Crystal record: Cd3Mg2Se3TeS (Cm)

This crystal was derived from Cd3Zn2Se3Te2 (Cm; itself made from CdSe by substitution) by replacing 50% of the Te by S in an ordered pattern, then replacing Zn by Mg.

VASP relaxed the cell in HSE06, with PBE PAW potentials (Mg, S, Se, Cd, Te_GW), a 450 eV cutoff, Gaussian smearing of 0.02 eV, 25% exact exchange screened at 0.2 1/Å, and energies, forces and stresses corrected to twice the k-points along each axis by r2SCAN's change. A copy was also relaxed with r2SCAN (VASP) and the machine-learned potential PET-OMat-S.

Computing times, on virtual CPUs of a shared Intel Xeon server
Method | k-points | One run
HSE06 (VASP) | 3×2×3 | 4.4 min on 4 CPUs
r2SCAN (VASP) | 6×5×6 | 3.7 min on 6 CPUs
PET-OMat-S | n/a | under 1 s on 1 CPU
One run is the wall time to compute the 10-atom cell from scratch, at fixed geometry with those k-points, plus any analysis of its bands, orbitals and charges, which differs between methods. Semilocal runs correct the energies, forces and stresses of HSE06 (VASP) for a coarse k-mesh, and a single run's time leaves them out.

Spin-orbit coupling is left out of the properties listed below, though the crystal holds Te. The formation energy's elemental references include the S8 molecule. The HSE06 k-mesh is coarse, which can put its gap about 0.1 eV off.

The crystal is monoclinic (Cm). Its primitive cell in fractional coordinates:
a, b, c = 4.314, 6.058, 11.432 Å; α, β, γ = 105.42°, 100.88°, 90°
Mg 0.0093 0.9791 0.0185
Mg 0.5941 0.5902 0.1882
Se 0.0969 0.3553 0.1939
Se 0.6917 0.9351 0.3834
Se 0.2985 0.5456 0.597
Cd 0.1975 0.1972 0.3949
Cd 0.7935 0.7959 0.587
Cd 0.4062 0.4389 0.8125
S 0.5072 0.7675 0.0144
Te 0.9051 0.1452 0.8101

At 0 K, PET-OMat-S finds no imaginary vibration in a supercell of 80 atoms.

Property | HSE06 | r2SCAN | PET-OMat-S
Band gap (eV) | 1.74 | 1.34 | n/a
Formation energy (eV/atom) | −0.974 | −1.001 | −0.841
Volume per atom (Å³) | 28.24 | 28.17 | 29.02
Bulk modulus (GPa) | n/a | n/a | 43

In HSE06 the gap is nearly direct; the conduction edge is mainly Cd s and Se s. PBEsol in the program VASP disagrees on the band gap, giving 0.81 eV. Local-orbital PBEsol in the program SIESTA disagrees on the band gap, giving 0.86 eV.